Relaxed structures: InGaPSb

In InGaPSb, every Ga atom was replaced by B or Al. Each began in the structure of InGaPSb, and the atoms and the lattice relaxed within its symmetry.

InAlPSb (R3m), relaxed in PBE:
{"group": "R3m", "cell": {"a": 4.312, "c": 20.994}, "sites": [["Al", "3a", 0, 0, 0.4928], ["In", "3a", 0, 0, 0.0069], ["P", "3a", 0, 0, 0.3796], ["Sb", "3a", 0, 0, 0.8708]]}

InAlPSb (R3m), held on the lattice of InGaPSb, relaxed in PBE:
{"group": "R3m", "cell": {"a": 4.303, "c": 21.055}, "sites": [["Al", "3a", 0, 0, 0.4926], ["In", "3a", 0, 0, 0.0067], ["P", "3a", 0, 0, 0.3797], ["Sb", "3a", 0, 0, 0.8709]]}
